Relaxed structures: Zr3TiAs4

In Zr3TiAs4, every As atom was replaced by Sb or Bi. Each began in the structure of Zr3TiAs4, and the atoms and the lattice relaxed within its symmetry.

Zr3TiAs4 (P3m1), relaxed in vdW-DF3-opt1 (Quantum ESPRESSO):
{"group": "P3m1", "cell": {"a": 3.761, "c": 12.649}, "sites": [["As", "1a", 0, 0, 0.6512], ["As", "1b", "1/3", "2/3", 0.1364], ["As", "1c", "2/3", "1/3", 0.3937], ["As", "1c", "2/3", "1/3", 0.8774], ["Ti", "1b", "1/3", "2/3", 0.7745], ["Zr", "1a", 0, 0, 0.0001], ["Zr", "1a", 0, 0, 0.2732], ["Zr", "1b", "1/3", "2/3", 0.5144]]}

Zr3TiAs4 (P3m1), relaxed in rSCAN (VASP):
{"group": "P3m1", "cell": {"a": 3.782, "c": 12.671}, "sites": [["As", "1a", 0, 0, 0.6508], ["As", "1b", "1/3", "2/3", 0.1364], ["As", "1c", "2/3", "1/3", 0.3936], ["As", "1c", "2/3", "1/3", 0.8777], ["Ti", "1b", "1/3", "2/3", 0.7747], ["Zr", "1a", 0, 0, 0.0002], ["Zr", "1a", 0, 0, 0.2731], ["Zr", "1b", "1/3", "2/3", 0.5144]]}

Zr3TiSb4 (P3m1), relaxed in PBEsol (our DFT code):
{"group": "P3m1", "cell": {"a": 4.025, "c": 13.303}, "sites": [["Sb", "1a", 0, 0, 0.6511], ["Sb", "1b", "1/3", "2/3", 0.1365], ["Sb", "1c", "2/3", "1/3", 0.3936], ["Sb", "1c", "2/3", "1/3", 0.8776], ["Ti", "1b", "1/3", "2/3", 0.7729], ["Zr", "1a", 0, 0, 0.0017], ["Zr", "1a", 0, 0, 0.272], ["Zr", "1b", "1/3", "2/3", 0.5153]]}

Zr3TiBi4 (P3m1), unstable to distortion according to a learned potential, relaxed in PBEsol (our DFT code):
{"group": "P3m1", "cell": {"a": 4.143, "c": 13.528}, "sites": [["Bi", "1a", 0, 0, 0.6507], ["Bi", "1b", "1/3", "2/3", 0.1366], ["Bi", "1c", "2/3", "1/3", 0.3935], ["Bi", "1c", "2/3", "1/3", 0.878], ["Ti", "1b", "1/3", "2/3", 0.7723], ["Zr", "1a", 0, 0, 0.0026], ["Zr", "1a", 0, 0, 0.2712], ["Zr", "1b", "1/3", "2/3", 0.5159]]}

Zr3TiBi4 (P3m1), unstable to distortion according to a learned potential, relaxed in vdW-DF3-opt1 (Quantum ESPRESSO):
{"group": "P3m1", "cell": {"a": 4.157, "c": 13.551}, "sites": [["Bi", "1a", 0, 0, 0.6506], ["Bi", "1b", "1/3", "2/3", 0.1367], ["Bi", "1c", "2/3", "1/3", 0.3935], ["Bi", "1c", "2/3", "1/3", 0.8781], ["Ti", "1b", "1/3", "2/3", 0.7721], ["Zr", "1a", 0, 0, 0.0028], ["Zr", "1a", 0, 0, 0.2711], ["Zr", "1b", "1/3", "2/3", 0.516]]}

Zr3TiBi4 (P3m1), unstable to distortion according to a learned potential, relaxed in rSCAN (VASP):
{"group": "P3m1", "cell": {"a": 4.198, "c": 13.628}, "sites": [["Bi", "1a", 0, 0, 0.6503], ["Bi", "1b", "1/3", "2/3", 0.1368], ["Bi", "1c", "2/3", "1/3", 0.3934], ["Bi", "1c", "2/3", "1/3", 0.8782], ["Ti", "1b", "1/3", "2/3", 0.7719], ["Zr", "1a", 0, 0, 0.0032], ["Zr", "1a", 0, 0, 0.2709], ["Zr", "1b", "1/3", "2/3", 0.5161]]}

Zr3TiBi4 (P3m1), unstable to distortion according to a learned potential, relaxed in HSE06 (our DFT code):
{"group": "P3m1", "cell": {"a": 4.166, "c": 13.552}, "sites": [["Bi", "1a", 0, 0, 0.651], ["Bi", "1b", "1/3", "2/3", 0.1365], ["Bi", "1c", "2/3", "1/3", 0.3938], ["Bi", "1c", "2/3", "1/3", 0.8772], ["Ti", "1b", "1/3", "2/3", 0.7724], ["Zr", "1a", 0, 0, 0.002], ["Zr", "1a", 0, 0, 0.2715], ["Zr", "1b", "1/3", "2/3", 0.5162]]}
